Relaxed structures: Y3NiIn2Ga3

Films of Y3NiIn2Ga3 with (10-10) faces were cut to different thicknesses. Each has the bulk's composition, and bare surfaces. Indices refer to the conventional cell of the ordered crystal (P-62m). The in-plane lattice was held at the bulk's, and all atoms relaxed.

Y3NiIn2Ga3 (P-62m), relaxed in PBEsol:
{"group": "P-62m", "cell": {"a": 7.066, "c": 4.282}, "sites": [["Ga", "3g", 0, 0.7753, 0.5], ["In", "2d", "1/3", "2/3", 0.5], ["Ni", "1a", 0, 0, 0], ["Y", "3f", 0, 0.3856, 0]]}

Y3NiIn2Ga3 (P-62m), relaxed in r2SCAN+rVV10:
{"group": "P-62m", "cell": {"a": 7.098, "c": 4.31}, "sites": [["Ga", "3g", 0, 0.7758, 0.5], ["In", "2d", "1/3", "2/3", 0.5], ["Ni", "1a", 0, 0, 0], ["Y", "3f", 0, 0.3851, 0]]}

The (10-10) surface of Y3NiIn2Ga3 (P-62m), 6.1 Å film, relaxed in r2SCAN:
9
Lattice="7.1308 0 0 0 4.327 0 0 0 17.7219" pbc="T T F"
In 7.069 2.164 6.48
Y 2.318 0 6.595
Ga 4.317 2.164 7.548
Ni 3.616 0 8.861
Y 6.339 0 8.861
Ga 1.854 2.164 8.861
Ga 4.317 2.164 10.174
Y 2.318 0 11.127
In 7.069 2.164 11.242

The (10-10) surface of Y3NiIn2Ga3 (P-62m), 6.1 Å film, relaxed in PBEsol:
9
Lattice="7.0659 0 0 0 4.2822 0 0 0 17.7219" pbc="T T F"
In 7 2.141 6.512
Y 2.295 0 6.61
Ga 4.285 2.141 7.548
Ni 3.577 0 8.861
Y 6.293 0 8.861
Ga 1.832 2.141 8.861
Ga 4.285 2.141 10.174
Y 2.295 0 11.112
In 7 2.141 11.21

The (10-10) surface of Y3NiIn2Ga3 (P-62m), 6.1 Å film, relaxed in r2SCAN+rVV10:
9
Lattice="7.0995 0 0 0 4.309 0 0 0 17.7219" pbc="T T F"
In 7.033 2.155 6.484
Y 2.312 0 6.583
Ga 4.303 2.155 7.553
Ni 3.585 0 8.861
Y 6.317 0 8.861
Ga 1.848 2.155 8.861
Ga 4.303 2.155 10.169
Y 2.312 0 11.139
In 7.033 2.155 11.238

The (10-10) surface of Y3NiIn2Ga3 (P-62m), 12.3 Å film, relaxed in r2SCAN:
18
Lattice="7.1308 0 0 0 4.327 0 0 0 23.8475" pbc="T T F"
In 0.007 2.164 6.47
Y 2.378 0 6.658
Ga 4.35 2.164 7.573
Y 6.322 0 8.731
Ga 1.923 2.164 8.853
Ni 3.593 0 9.017
Ga 4.322 2.164 10.263
In 7.084 2.164 10.856
Y 2.109 0 11.302
Y 5.675 0 12.546
In 3.519 2.164 12.991
Ga 0.756 2.164 13.584
Ni 0.028 0 14.831
Ga 5.488 2.164 14.994
Y 2.757 0 15.117
Ga 0.785 2.164 16.275
Y 5.944 0 17.189
In 3.573 2.164 17.378

The (10-10) surface of Y3NiIn2Ga3 (P-62m), 12.3 Å film, relaxed in PBEsol:
18
Lattice="7.0659 0 0 0 4.2822 0 0 0 23.8475" pbc="T T F"
In 7.06 2.141 6.521
Y 2.353 0 6.707
Ga 4.317 2.141 7.601
Y 6.278 0 8.758
Ga 1.903 2.141 8.875
Ni 3.564 0 9.048
Ga 4.285 2.141 10.287
In 7.017 2.141 10.863
Y 2.085 0 11.314
Y 5.618 0 12.533
In 3.484 2.141 12.984
Ga 0.752 2.141 13.56
Ni 0.031 0 14.799
Ga 5.436 2.141 14.973
Y 2.745 0 15.09
Ga 0.784 2.141 16.246
Y 5.886 0 17.14
In 3.527 2.141 17.327

The (10-10) surface of Y3NiIn2Ga3 (P-62m), 12.3 Å film, relaxed in r2SCAN+rVV10:
18
Lattice="7.0995 0 0 0 4.309 0 0 0 23.8475" pbc="T T F"
In 7.097 2.155 6.483
Y 2.373 0 6.661
Ga 4.333 2.155 7.589
Y 6.303 0 8.742
Ga 1.914 2.155 8.863
Ni 3.574 0 9.027
Ga 4.304 2.155 10.273
In 7.053 2.155 10.86
Y 2.097 0 11.309
Y 5.647 0 12.538
In 3.503 2.155 12.988
Ga 0.755 2.155 13.575
Ni 0.024 0 14.821
Ga 5.463 2.155 14.985
Y 2.753 0 15.106
Ga 0.783 2.155 16.258
Y 5.922 0 17.186
In 3.547 2.155 17.364

The (10-10) surface of Y3NiIn2Ga3 (P-62m), 18.4 Å film, relaxed in r2SCAN:
27
Lattice="7.1308 0 0 0 4.327 0 0 0 29.973" pbc="T T F"
In 0.013 2.164 6.443
Y 2.403 0 6.62
Ga 4.363 2.164 7.528
Y 6.349 0 8.716
Ga 1.929 2.164 8.817
Ni 3.622 0 8.981
Ga 4.354 2.164 10.228
In 7.105 2.164 10.857
Y 2.143 0 11.236
Y 5.712 0 12.572
In 3.535 2.164 12.953
Ga 0.749 2.164 13.598
Y 2.689 0 14.987
Ni 7.075 0 14.987
Ga 5.512 2.164 14.987
Ga 0.749 2.164 16.375
In 3.535 2.164 17.02
Y 5.712 0 17.401
Y 2.143 0 18.737
In 7.105 2.164 19.116
Ga 4.354 2.164 19.745
Ni 3.622 0 20.992
Ga 1.929 2.164 21.156
Y 6.349 0 21.257
Ga 4.363 2.164 22.445
Y 2.403 0 23.353
In 0.013 2.164 23.53

The (10-10) surface of Y3NiIn2Ga3 (P-62m), 18.4 Å film, relaxed in PBEsol:
27
Lattice="7.0659 0 0 0 4.2822 0 0 0 29.973" pbc="T T F"
In 0.003 2.141 6.524
Y 2.372 0 6.697
Ga 4.329 2.141 7.588
Y 6.302 0 8.773
Ga 1.909 2.141 8.869
Ni 3.588 0 9.037
Ga 4.316 2.141 10.279
In 7.038 2.141 10.89
Y 2.117 0 11.28
Y 5.66 0 12.589
In 3.504 2.141 12.968
Ga 0.746 2.141 13.606
Y 2.68 0 14.987
Ni 7.017 0 14.987
Ga 5.457 2.141 14.987
Ga 0.746 2.141 16.367
In 3.504 2.141 17.005
Y 5.66 0 17.384
Y 2.117 0 18.693
In 7.038 2.141 19.083
Ga 4.316 2.141 19.694
Ni 3.588 0 20.936
Ga 1.909 2.141 21.104
Y 6.302 0 21.201
Ga 4.329 2.141 22.386
Y 2.372 0 23.276
In 0.003 2.141 23.449

The (10-10) surface of Y3NiIn2Ga3 (P-62m), 18.4 Å film, relaxed in r2SCAN+rVV10:
27
Lattice="7.0995 0 0 0 4.309 0 0 0 29.973" pbc="T T F"
In 0.005 2.155 6.469
Y 2.396 0 6.634
Ga 4.347 2.155 7.557
Y 6.329 0 8.739
Ga 1.919 2.155 8.839
Ni 3.601 0 9.002
Ga 4.335 2.155 10.249
In 7.073 2.155 10.871
Y 2.129 0 11.257
Y 5.686 0 12.577
In 3.52 2.155 12.961
Ga 0.748 2.155 13.601
Y 2.686 0 14.987
Ni 7.046 0 14.987
Ga 5.487 2.155 14.987
Ga 0.748 2.155 16.372
In 3.52 2.155 17.012
Y 5.686 0 17.396
Y 2.129 0 18.716
In 7.073 2.155 19.102
Ga 4.335 2.155 19.724
Ni 3.601 0 20.971
Ga 1.919 2.155 21.134
Y 6.329 0 21.234
Ga 4.347 2.155 22.416
Y 2.396 0 23.339
In 0.005 2.155 23.504
